Computed properties of As4S2Se2Br3Cl (Pm)

As4S2Se2Br3Cl was modelled from Sb2SSeI2 (P21/m; itself made from SbSeI by substitution) by replacing I by Br, then replacing Sb by As, then replacing 25% of the Br by Cl in an ordered pattern.

Structure relaxed by PBE+D3(BJ) in our DFT code. Also run on that structure: the hybrid HSE06@PBE (GPAW).

Computing times, on virtual CPUs of a shared Intel Xeon (Granite Rapids) server
Method | k-points | One run
PBE+D3(BJ) (our DFT code) | 3×7×3 | 2.5 min on 1 CPU
HSE06@PBE (GPAW) | 2×4×2 | not given
One run is the wall time to compute the 12-atom cell from scratch, at fixed geometry with those k-points, plus any analysis of its bands, orbitals and charges, which differs between methods.

The HSE06@PBE k-mesh misses a band edge, which was reached by a step of 0.17 eV along the PBE+D3(BJ) bands. The formation energy's elemental references include the Br2 molecule and the S8 molecule.

Band gap (eV): PBE+D3(BJ) gives 1.17, HSE06@PBE gives 1.87
Formation energy (eV/atom): PBE+D3(BJ) gives −0.415
Volume per atom (Å³): PBE+D3(BJ) gives 24.06
Harmonic-mean electron mass (m_e): PBE+D3(BJ) gives 0.348

In PBE+D3(BJ) the gap is indirect; the valence edge is mainly Se p and Br p; the conduction edge is mainly As p. The machine-learned potential MACE-MPA-0+D3(BJ) disagrees on the volume per atom, giving 26.51 Å³.

At 0 K, the machine-learned potential MACE-MPA-0+D3(BJ) finds it unstable, with imaginary vibration at the zone centre (down to 80i cm⁻¹).

data_As4S2Se2Br3Cl
_symmetry_space_group_name_H-M 'Pm'
_symmetry_Int_Tables_number 6
_cell_length_a 8.041
_cell_length_b 3.714
_cell_length_c 9.672
_cell_angle_alpha 90
_cell_angle_beta 91.64
_cell_angle_gamma 90
loop_
_atom_site_label
_atom_site_fract_x
_atom_site_fract_y
_atom_site_fract_z
S1 0.1619 0 0.0371
S2 0.8342 0.5 0.9527
Se1 0.3222 0.5 0.5381
Se2 0.6809 0 0.468
As1 0.4007 0 0.3617
As2 0.8944 0 0.1197
As3 0.6025 0.5 0.6438
As4 0.101 0.5 0.8698
Cl1 0.9822 0 0.6952
Br1 0.0199 0.5 0.3095
Br2 0.4688 0 0.8271
Br3 0.5313 0.5 0.1772